Computed properties of Hf2N2Te (Immm)

This crystal was derived from Hf2N2S (Immm) by replacing S by Te.

How was it computed?
Structure relaxed by PBEsol in the program Quantum ESPRESSO. Also run on that structure: the hybrid HSE06 (VASP). Relaxed separately: the machine-learned potential MACE-MPA-0 and r2SCAN (VASP).

Computing times, on virtual CPUs of a shared Intel Xeon server
Method | k-points | One run
PBEsol (Quantum ESPRESSO) | 7×7×7 | 3.5 min on 1 CPU
r2SCAN (VASP) | 7×7×7 | not given
TASK (VASP) | 7×7×7 | not given
LC-ωPBE (VASP) | 4×4×4 | not given
HSE06 (VASP) | 4×4×4 | not given
MACE-MPA-0 | n/a | under 1 s on 1 CPU
One run is the wall time to compute the 5-atom cell from scratch, at fixed geometry with those k-points, plus any analysis of its bands, orbitals and charges, which differs between methods.

A machine-learned potential finds that this structure, once disturbed, distorts and gains at least 13 meV per atom. Spin-orbit coupling is left out of the properties listed below, though the crystal holds Te.

What does the calculation predict?
Band gap (eV): PBEsol gives 0.71, HSE06 gives 1.49, r2SCAN gives 1.07
Formation energy (eV/atom): PBEsol gives −1.537, MACE-MPA-0 gives −1.507, r2SCAN gives −1.721
Volume per atom (Å³): PBEsol gives 18.90, MACE-MPA-0 gives 18.90, r2SCAN gives 18.99
Bulk modulus (GPa): PBEsol gives 123, MACE-MPA-0 gives 89
Harmonic-mean hole mass (m_e): PBEsol gives 0.65, r2SCAN gives 0.67
Shear modulus (GPa): PBEsol gives 55, MACE-MPA-0 gives 40

In PBEsol the valence edge is mainly Te p; the conduction edge is mainly Hf d. LC-ωPBE typically makes a semiconductor's gap 4.5 eV too wide. The hybrid LC-ωPBE in the program VASP disagrees on the band gap, giving 6.39 eV.

What is known of its stability?
At 0 K, PBEsol finds a vibration that is very soft or unstable.

Where are the atoms?
The crystal is orthorhombic (Immm). Its primitive cell in extended XYZ format, in Å:
5
Lattice="-3.6814 0 0 0 4.1013 0 1.8407 -2.0507 -6.2586" pbc="T T T"
N 0 2.051 -2.876
N -1.841 0 -3.383
Te -1.841 0 0
Hf -1.841 2.051 -3.956
Hf 0 0 -2.303

Hf has 4 N at 2.13 and 2 Te at 2.95 Å.